Crystal record: In8AlGaP6As4 (C2)

This crystal was modelled from In4GaP3Sb2 (Imm2; itself made from InP by substitution) by replacing 50% of the Ga by Al in an ordered pattern, then replacing Sb by As.

How was it computed?
We optimised the atoms and lattice with plane-wave r2SCAN in VASP, keeping the symmetry. We then ran the hybrid HSE06 (VASP) on the result.

Computing times, on virtual CPUs of a shared Intel Xeon server
Method | k-points | One run
r2SCAN (VASP) | 5×5×5 | 5.8 min on 12 CPUs
HSE06 (VASP) | 3×3×3 | 46 min on 16 CPUs
One run is the wall time to compute the 20-atom cell from scratch, at fixed geometry with those k-points, plus any analysis of its bands, orbitals and charges, which differs between methods.

The formation energy's elemental references include orthorhombic P.

Where are the atoms?
The crystal is monoclinic (C2). Its primitive cell in POSCAR format:
In8AlGaP6As4
1.0
-4.1586 4.1698 0
-4.1583 -4.1694 0
2.0791 2.0847 14.7844
P Al Ga In As
6 1 1 8 4
Direct
0.7498 0.5962 0.6929
0.2502 0.0967 0.6929
0.7499 0.1971 0.8941
0.2501 0.697 0.8941
0.75 0.7973 0.0946
0.25 0.2973 0.0946
0.5 0.3042 0.6083
0 0.8039 0.6077
0 0.997 0.9941
0.5 0.4971 0.9941
0.5 0.0973 0.1947
0 0.5974 0.1947
0 0.2044 0.4088
0.5 0.7044 0.4088
0 0.3969 0.7939
0.5 0.8969 0.7939
0.7499 0.4009 0.302
0.2501 0.9011 0.302
0.7494 0.009 0.5169
0.2506 0.5079 0.5169

What does the calculation predict?
Band gap (eV): r2SCAN gives 0.82, HSE06 gives 1.13
Formation energy (eV/atom): r2SCAN gives −0.404
Volume per atom (Å³): r2SCAN gives 25.63
Harmonic-mean electron mass (m_e): r2SCAN gives 0.066

In r2SCAN the gap is direct; the valence edge is mainly As p and P p; the conduction edge is mainly In s and P s. PBEsol in the program VASP disagrees on the band gap, giving 0.34 eV. The machine-learned potential PET-OMAD-S disagrees on the formation energy, giving −0.233 eV/atom.

What is known of its stability?
At 0 K, the machine-learned potential PET-OMAD-S finds no imaginary vibration in a supercell of 80 atoms.